Relaxed structures: Tl3SbS3

In Tl3SbS3, one S atom in 12 was replaced by P or Te. All runs used one cell of 28 atoms, in which the atoms and the lattice relaxed.

P substituting for S in Tl3SbS3 (R3m), 1 in 12, spin-polarized, relaxed in r2SCAN:
28
Lattice="4.8238 0 -8.3551 4.8817 0.0382 8.3885 -4.904 -10.0057 -2.8313" pbc="T T T"
Tl -1.956 -9.268 -6.7
Tl 1.827 -9.312 -6.684
S 1.787 -6.264 -6.68
S 4.855 -1.147 -6.177
Sb -0.07 -5.085 -5.611
Tl 2.848 -6.677 -3.926
P 2.92 -3.758 -3.884
S -0.068 -6.264 -3.468
Tl -0.051 -9.312 -3.431
Sb 4.82 -2.556 -2.787
S -1.9 -8.711 -1.097
S 1.83 -8.701 -1.1
Tl -1.906 -4.324 -1.1
Tl 1.863 -4.179 -1.068
S 1.902 -1.147 -1.062
S 7.888 -1.224 -1.016
Tl 4.796 -6.718 -0.635
S 4.854 -3.668 -0.599
Sb -0.04 -7.546 -0.023
Sb 0.01 -0.028 0.006
S 2.947 -6.201 1.702
Tl 2.98 -1.76 1.72
Tl 6.781 -1.733 1.729
S -0.038 -8.701 2.135
Tl 0.006 -4.179 2.147
Tl 1.848 -6.718 4.471
S 1.909 -3.668 4.503
Tl 4.887 -1.733 5.008

P substituting for S in Tl3SbS3 (R3m), 1 in 12, spin-polarized, relaxed in PBEsol:
28
Lattice="4.6373 0 -8.0321 4.7121 0.0599 8.0753 -4.7502 -9.8679 -2.7425" pbc="T T T"
S 1.746 -6.19 -6.488
Tl 1.712 -9.199 -6.394
Tl -1.841 -9.103 -6.418
S 4.691 -1.136 -5.861
P 2.664 -3.705 -3.817
Tl 2.788 -6.613 -3.745
Tl -0.044 -9.199 -3.353
S -0.108 -6.19 -3.276
Sb 4.601 -9.784 -2.698
Sb 4.57 -2.442 -2.716
S -1.903 -8.574 -1.099
S 1.823 -8.584 -1.083
Tl -1.834 -4.309 -1.059
Tl 1.745 -4.102 -1.016
S 7.555 -1.235 -0.993
S 1.907 -1.136 -1.039
Tl 4.597 -6.61 -0.67
S 4.626 -3.604 -0.53
Sb -0.046 -7.375 -0.027
S 2.74 -6.048 1.582
Tl 2.945 -1.718 1.7
Tl 6.51 -1.724 1.731
Tl -0.008 -4.102 2.019
S -0.027 -8.584 2.121
Sb 4.635 -4.89 2.676
Tl 1.718 -6.61 4.317
S 1.854 -3.604 4.271
Tl 4.754 -1.724 4.773

Te substituting for S in Tl3SbS3 (R3m), 1 in 12, relaxed in r2SCAN:
28
Lattice="4.8851 0 -8.4612 4.8959 0.0242 8.4675 -4.9176 -10.099 -2.8392" pbc="T T T"
Tl -1.979 -9.359 -6.783
Tl 1.873 -9.363 -6.807
S 1.784 -6.352 -6.792
S 4.894 -1.207 -6.294
Sb -0.049 -5.185 -5.669
Tl 2.871 -7.115 -3.983
Te 2.879 -3.816 -3.979
S -0.105 -6.352 -3.52
Tl -0.073 -9.363 -3.435
Sb 5.036 -2.515 -2.733
S -1.914 -8.761 -1.105
S 1.832 -8.758 -1.093
Tl -1.85 -4.295 -1.068
S 1.881 -1.207 -1.076
S 7.936 -1.197 -1.059
Tl 1.96 -4.251 -0.92
Tl 4.855 -6.761 -0.652
S 4.97 -3.691 -0.599
Sb -0.036 -7.609 -0.021
Sb 0.021 -0.061 0.012
S 2.969 -6.293 1.714
Tl 2.977 -1.692 1.719
Tl 6.765 -1.711 1.671
S -0.03 -8.758 2.133
Tl 0.183 -4.251 2.158
Tl 1.863 -6.761 4.53
S 1.966 -3.691 4.603
Tl 4.83 -1.711 5.023

Te substituting for S in Tl3SbS3 (R3m), 1 in 12, relaxed in PBEsol:
28
Lattice="4.7367 0 -8.2041 4.7254 0.0046 8.1976 -4.734 -9.8811 -2.7332" pbc="T T T"
Tl 1.801 -9.156 -6.554
S 1.831 -6.179 -6.598
Tl -1.849 -9.233 -6.537
S 4.714 -1.208 -6.057
Sb -0.021 -5.006 -5.482
Te 2.753 -3.711 -3.88
Tl 2.85 -6.96 -3.824
Tl -0.039 -9.156 -3.367
S -0.062 -6.179 -3.319
Sb 4.916 -2.4 -2.631
S -1.887 -8.597 -1.089
S 1.85 -8.567 -1.084
S 1.849 -1.208 -1.093
S 7.598 -1.172 -1.083
Tl -1.736 -4.212 -1.002
Tl 1.87 -4.219 -0.888
Tl 4.716 -6.662 -0.67
S 4.812 -3.638 -0.52
Sb -0.018 -7.395 -0.01
Sb 0.016 -0.011 0.009
S 2.856 -6.225 1.649
Tl 6.479 -1.692 1.624
Tl 2.896 -1.712 1.672
S -0.013 -8.567 2.144
Tl 0.166 -4.219 2.063
Tl 1.778 -6.662 4.419
S 1.956 -3.638 4.427
Tl 4.646 -1.692 4.799
